Hexagonal EuCo2Al9 from first principles

The starting structure is Materials Project mp-21407.

Method
VASP relaxed the atoms and the lattice in PBE+U, with PBE PAW potentials (Al, Co, Eu), a 520 eV cutoff, Gaussian smearing of 0.1 eV, U = 6 eV on Eu f and 4×4×7 k-points along the computed cell's own vectors. The spins are collinear and spin–orbit coupling is left out, so no moment has an orbital part. An atom's moment is the part within a sphere round it, so the atoms' moments needn't add up to the cell's. In a test, a search of spin orders like the one below ended with antiparallel spins for three in four known antiferromagnets, and with parallel ones for seven in eight ferromagnets.

Computing times, on virtual CPUs of a shared server
Method | k-points | Work | Runs | Total CPU time
PBE+U (VASP) | 4×4×7 | 1 cell of 12 atoms, relaxed | 6 | 2.9 h
A total includes any relaxation, mostly from another method's geometry, and further runs for band edges, spin states, other properties or references, whose cells and meshes can differ.

The PBE+U formation energy is against the pure elements, each relaxed by the same method, and has no fitted corrections. In a test on known compounds, such values lay typically 0.05 eV per atom from measured enthalpies, and over 0.18 in one case of ten. It doesn't show whether the crystal is stable against other compounds.

Structure
The crystal is hexagonal, P6/mmm (No. 191), with a = 7.884 Å, c = 3.899 Å. These and the sites are of the conventional cell, and the computed one has 12 atoms.

Element | Site | Position | Spin moment in PBE+U (μB)
Al | 6m | 0.2133, 0.4267, 1/2 | 0.00
Al | 3f | 0, 1/2, 0 | 0.00
Co | 2c | 1/3, 2/3, 0 | −0.01
Eu | 1a | 0, 0, 0 | 6.74

Results
Property | Method and value
Net spin moment of the 12-atom cell | PBE+U gives 7.06 μB
Formation energy | PBE+U gives −0.409 eV/atom
Volume | PBE+U gives 17.49 Å³ per atom

In PBE+U the state given has parallel spins, and no gap or one of under 0.1 eV. Its spins started with sizes of 2.5 μB on Co and 7 μB on Eu. The crystal was first relaxed from a start with the spin of Eu opposed to those of the 3d metals, and two other patterns of signs were then tried at that geometry. The first state is the one given. The nearest other had antiparallel spins that cancel, and lay 2 meV per atom of Eu above it. So small a difference leaves the true order open. The relaxation kept the symmetry of the atoms and their starting spins. Any distortions of under 0.02 Å were then averaged out.

Experiment
The measured lattice constant a is 7.865 Å at 293 K (Thiede and Jeitschko, 1999), while PBE+U gives 7.884 Å. The measured lattice constant c is 3.898 Å at 293 K (Thiede and Jeitschko, 1999), while PBE+U gives 3.899 Å.